Relaxed structures: FeB

In FeB, one Fe atom in 12 was replaced by Co or Ni. All runs used one cell of 24 atoms, in which the atoms and the lattice relaxed.

FeB (Cmcm), spin-polarized, relaxed in r2SCAN:
{"group": "Cmcm", "cell": {"a": 2.902, "b": 7.598, "c": 2.924}, "sites": [["B", "4c", 0, 0.4337, 0.25], ["Fe", "4c", 0, 0.1459, 0.25]]}

FeB (Cmcm), spin-polarized, relaxed in HSE06 (doubtful):
{"group": "Cmcm", "cell": {"a": 3.004, "b": 7.779, "c": 2.942}, "sites": [["B", "4c", 0, 0.4412, 0.75], ["Fe", "4c", 0, 0.1508, 0.75]]}

Co substituting for Fe in FeB (Cmcm), 1 in 12, spin-polarized, relaxed in r2SCAN:
{"group": "Imm2", "cell": {"a": 5.85, "b": 8.71, "c": 7.575}, "sites": [["B", "2a", 0, 0, 0.3008], ["B", "2b", 0, 0.5, 0.8085], ["B", "4c", 0.2489, 0, 0.4384], ["B", "4d", 0, 0.1658, 0.8095], ["B", "4d", 0, 0.3323, 0.3104], ["B", "8e", 0.2497, 0.1662, 0.9434], ["Co", "2a", 0, 0, 0.016], ["Fe", "2b", 0, 0.5, 0.5223], ["Fe", "4c", 0.2485, 0.5, 0.2289], ["Fe", "4d", 0, 0.1645, 0.5199], ["Fe", "4d", 0, 0.334, 0.0224], ["Fe", "8e", 0.2472, 0.3311, 0.7299]]}

Co substituting for Fe in FeB (Cmcm), 1 in 12, spin-polarized, relaxed in PBEsol:
{"group": "Imm2", "cell": {"a": 5.952, "b": 8.457, "c": 7.346}, "sites": [["B", "2a", 0, 0, 0.3011], ["B", "2b", 0, 0.5, 0.8], ["B", "4c", 0.2493, 0, 0.4457], ["B", "4d", 0, 0.1678, 0.8049], ["B", "4d", 0, 0.335, 0.3037], ["B", "8e", 0.2495, 0.1655, 0.9481], ["Co", "2a", 0, 0, 0.0138], ["Fe", "2b", 0, 0.5, 0.5145], ["Fe", "4c", 0.2476, 0, 0.7347], ["Fe", "4d", 0, 0.1668, 0.5162], ["Fe", "4d", 0, 0.3364, 0.0154], ["Fe", "8e", 0.2484, 0.1675, 0.2343]]}

Ni substituting for Fe in FeB (Cmcm), 1 in 12, spin-polarized, relaxed in r2SCAN:
{"group": "Imm2", "cell": {"a": 5.842, "b": 8.747, "c": 7.564}, "sites": [["B", "2a", 0, 0, 0.9443], ["B", "2b", 0, 0.5, 0.4474], ["B", "4c", 0.2495, 0.5, 0.3128], ["B", "4d", 0, 0.1682, 0.44], ["B", "4d", 0, 0.332, 0.9401], ["B", "8e", 0.25, 0.3318, 0.8058], ["Fe", "2a", 0, 0, 0.229], ["Fe", "4c", 0.249, 0, 0.52], ["Fe", "4d", 0, 0.1635, 0.728], ["Fe", "4d", 0, 0.3367, 0.2295], ["Fe", "8e", 0.2478, 0.1692, 0.0209], ["Ni", "2b", 0, 0.5, 0.7319]]}

Ni substituting for Fe in FeB (Cmcm), 1 in 12, spin-polarized, relaxed in PBEsol:
{"group": "Imm2", "cell": {"a": 5.945, "b": 8.471, "c": 7.349}, "sites": [["B", "2a", 0, 0, 0.3054], ["B", "2b", 0, 0.5, 0.7974], ["B", "4c", 0.2493, 0, 0.4457], ["B", "4d", 0, 0.1713, 0.8049], ["B", "4d", 0, 0.3377, 0.3019], ["B", "8e", 0.2497, 0.1667, 0.9477], ["Fe", "2b", 0, 0.5, 0.5129], ["Fe", "4c", 0.241, 0, 0.7354], ["Fe", "4d", 0, 0.1685, 0.5171], ["Fe", "4d", 0, 0.3383, 0.0137], ["Fe", "8e", 0.2447, 0.1677, 0.2342], ["Ni", "2a", 0, 0, 0.019]]}

Ni substituting for Fe in FeB (Cmcm), 1 in 12, spin-polarized, relaxed in HSE06 (doubtful):
{"group": "Imm2", "cell": {"a": 5.884, "b": 8.934, "c": 7.73}, "sites": [["B", "2a", 0, 0, 0.9334], ["B", "2b", 0, 0.5, 0.4409], ["B", "4c", 0.2479, 0.5, 0.3163], ["B", "4d", 0, 0.1665, 0.4339], ["B", "4d", 0, 0.3361, 0.9363], ["B", "8e", 0.25, 0.1655, 0.3126], ["Fe", "2a", 0, 0, 0.2226], ["Fe", "4c", 0.2483, 0, 0.5257], ["Fe", "4d", 0, 0.1677, 0.723], ["Fe", "4d", 0, 0.3346, 0.2275], ["Fe", "8e", 0.2475, 0.1693, 0.023], ["Ni", "2b", 0, 0.5, 0.735]]}
